Relaxed structures: RbNbS3

Films of RbNbS3 were cut with (010) or (110) faces. Each has the bulk's composition, and bare surfaces. Indices refer to the conventional cell of the ordered crystal (Cmc21). The in-plane lattice was held at the bulk's, and all atoms relaxed.

The (010) surface of RbNbS3 (Cmc21), 12.1 Å film, relaxed in PBEsol:
20
Lattice="7.0244 0 0 0 5.8852 0 0 0 23.1256" pbc="T T F"
S 0 3.571 6.485
Rb 3.512 3.491 6.783
S 1.669 0.393 7.586
S 5.356 0.393 7.586
Nb 0 1.993 8.091
Nb 0 4.938 8.918
S 1.642 3.317 9.484
S 5.383 3.317 9.484
Rb 3.512 0.477 10.505
S 0 0.595 10.562
Rb 0 3.42 12.62
S 3.512 3.538 12.564
S 1.871 0.374 13.641
S 5.154 0.374 13.641
Nb 3.512 1.995 14.208
Nb 3.512 4.935 15.034
S 1.844 3.336 15.54
S 5.181 3.336 15.54
Rb 0 0.548 16.343
S 3.512 0.629 16.64

The (110) surface of RbNbS3 (Cmc21), 12.2 Å film, relaxed in PBEsol:
20
Lattice="7.009 0 0 0 5.8852 0 0 0 23.1984" pbc="T T F"
S 5.256 0.27 6.681
Rb 1.71 0.435 6.847
S 3.509 3.476 7.441
S 6.914 3.454 7.516
Nb 5.161 2.108 8.144
Nb 5.319 5.046 8.919
S 3.58 0.514 9.591
S 6.953 0.539 9.665
S 5.221 3.221 10.401
Rb 1.761 3.421 10.475
Rb 5.218 0.478 12.723
S 1.758 0.279 12.797
S 0.026 3.482 13.533
S 3.399 3.457 13.607
Nb 1.66 2.104 14.279
Nb 1.818 5.05 15.054
S 0.065 0.511 15.683
S 3.47 0.533 15.758
Rb 5.269 3.378 16.352
S 1.723 3.213 16.517
